In2GaN2Sb (Imm2)

In2GaN2Sb was derived from In2GaAs2Sb (Imm2; itself made from InAs by substitution) by replacing As by N.

We optimised the atoms and lattice with plane-wave r2SCAN in VASP, keeping the symmetry. For comparison we relaxed it with PBEsol (VASP) and the machine-learned potential PET-OMat-S.

Computing times, on virtual CPUs of a shared Intel Xeon server
Method | k-points | One run
r2SCAN (VASP) | 9×9×9 | 7.1 min on 2 CPUs
PBEsol (VASP) | 9×9×9 | 4 min on 1 CPU
HSEsol (VASP) | 5×5×5 | 12 min on 16 CPUs
PET-OMat-S | n/a | under 1 s on 1 CPU
One run is the wall time to compute the 6-atom cell from scratch, at fixed geometry with those k-points, plus any analysis of its bands, orbitals and charges, which differs between methods.

The density of states is a broadened average over interpolated bands, and can be 20% or more from the value at the Fermi level itself.

The crystal is orthorhombic, Imm2 (No. 44), with a = 3.767 Å, b = 10.984 Å, c = 5.518 Å. Its sites are Ga 2b (1/2, 0, 0.347); N 4d (0, 0.3357, 0.989); In 4d (0, 0.1956, 0.700); Sb 2a (0, 0, 0.024).

Formation energy (eV/atom): r2SCAN gives −0.026, PBEsol gives 0.040, PET-OMat-S gives 0.074
Volume per atom (Å³): r2SCAN gives 19.03, PBEsol gives 18.78, PET-OMat-S gives 19.51
Bulk modulus (GPa): PET-OMat-S gives 85
Density of states at E_F (states/eV per atom): r2SCAN gives 0.14, PBEsol gives 0.16
Highest phonon at Γ (cm⁻¹): r2SCAN gives 540, PBEsol gives 538, PET-OMat-S gives 517

It has no band gap in r2SCAN.

At 0 K, r2SCAN finds no imaginary vibration at the zone centre.